Relaxed structures: In2PAs

In In2PAs, one In atom in 12 (site 2 of 6) was replaced by Cd, Sn or Pb. All runs used one cell of 24 atoms, in which the atoms and the lattice relaxed.

In2PAs (P1), relaxed in PBE (Quantum ESPRESSO):
24
Lattice="-2.4735 -4.2775 7.012 2.4732 -4.2783 -7.0127 8.654 2.1398 7.0115" pbc="T T T"
P 1.659 -4.278 -2.072
In 4.113 -4.278 -1.229
In 0.064 -4.278 -0.05
As 4.539 -2.139 0.296
In 7.041 -2.138 1.222
As 0.4 -6.417 1.485
As 0.4 -2.139 1.485
In 2.893 -6.416 2.388
In 2.893 -2.138 2.388
P 7.405 -4.277 2.65
P 7.405 0.001 2.651
In 9.831 -4.277 3.546
In 9.831 0.001 3.547
P 3.291 -4.277 3.795
P 3.291 0 3.795
In 5.731 -4.278 4.623
In 5.732 0 4.623
P -0.814 -4.278 4.941
In 1.64 -4.277 5.784
As 6.193 -6.417 6.126
As 6.193 -2.139 6.126
In -2.41 -4.277 6.962
As 2.066 -2.139 7.308
In 4.568 -2.138 8.235

Cd substituting for In (site 2 of 6) in In2PAs (P1), 1 in 12, relaxed in PBE (Quantum ESPRESSO):
24
Lattice="-2.4769 -4.261 6.9665 2.4808 -4.2967 -6.9869 8.6465 2.1522 6.9718" pbc="T T T"
P 1.669 -4.285 -2.079
In 4.126 -4.308 -1.242
In 0.085 -4.297 -0.046
As 4.526 -2.144 0.273
In 7.025 -2.137 1.2
As 0.426 -6.428 1.469
As 0.412 -2.138 1.464
Cd 2.896 -6.404 2.414
In 2.903 -2.131 2.396
P 7.405 -4.282 2.613
P 7.39 0.003 2.625
In 9.833 -4.275 3.506
In 9.826 0.008 3.491
P 3.296 -4.267 3.761
P 3.289 -0.003 3.77
In 5.72 -4.253 4.58
In 5.709 0.001 4.589
P -0.812 -4.275 4.901
In 1.653 -4.23 5.733
As 6.18 -6.413 6.061
As 6.21 -2.129 6.089
In -2.419 -4.239 6.917
As 2.035 -2.127 7.292
In 4.535 -2.119 8.161

Sn substituting for In (site 2 of 6) in In2PAs (P1), 1 in 12, relaxed in PBE (Quantum ESPRESSO):
24
Lattice="-2.4695 -4.3202 7.0247 2.4711 -4.3051 -7.0148 8.6728 2.1466 7.0269" pbc="T T T"
P 1.651 -4.31 -2.077
In 4.092 -4.287 -1.215
In 0.055 -4.295 -0.052
As 4.558 -2.154 0.305
In 7.065 -2.16 1.242
As 0.406 -6.463 1.481
As 0.392 -2.156 1.485
Sn 2.909 -6.482 2.417
In 2.885 -2.162 2.378
P 7.418 -4.313 2.662
P 7.427 -0.007 2.66
In 9.843 -4.317 3.567
In 9.85 -0.006 3.578
P 3.297 -4.31 3.803
P 3.304 -0.019 3.809
In 5.758 -4.331 4.646
In 5.766 -0.001 4.651
P -0.814 -4.312 4.94
In 1.625 -4.345 5.805
As 6.216 -6.471 6.149
As 6.194 -2.17 6.133
In -2.396 -4.335 6.974
As 2.083 -2.16 7.304
In 4.599 -2.17 8.276

Pb substituting for In (site 2 of 6) in In2PAs (P1), 1 in 12, relaxed in PBE (Quantum ESPRESSO):
24
Lattice="-2.4876 -4.3102 7.0417 2.4849 -4.3168 -7.0467 8.7071 2.1636 7.0471" pbc="T T T"
P 1.67 -4.314 -2.092
In 4.12 -4.297 -1.23
In 0.072 -4.288 -0.061
As 4.562 -2.155 0.301
In 7.08 -2.152 1.231
As 0.29 -6.475 1.441
As 0.406 -2.152 1.492
Pb 2.911 -6.476 2.384
In 2.903 -2.16 2.398
P 7.449 -4.305 2.663
P 7.431 0.001 2.666
In 9.888 -4.307 3.562
In 9.86 0.006 3.577
P 3.335 -4.235 3.869
P 3.329 -0.088 3.876
In 5.793 -4.291 4.667
In 5.772 -0.003 4.662
P -0.827 -4.312 4.955
In 1.633 -4.324 5.809
As 6.21 -6.467 6.143
As 6.26 -2.139 6.16
In -2.448 -4.332 6.974
As 2.164 -2.153 7.253
In 4.638 -2.147 8.281
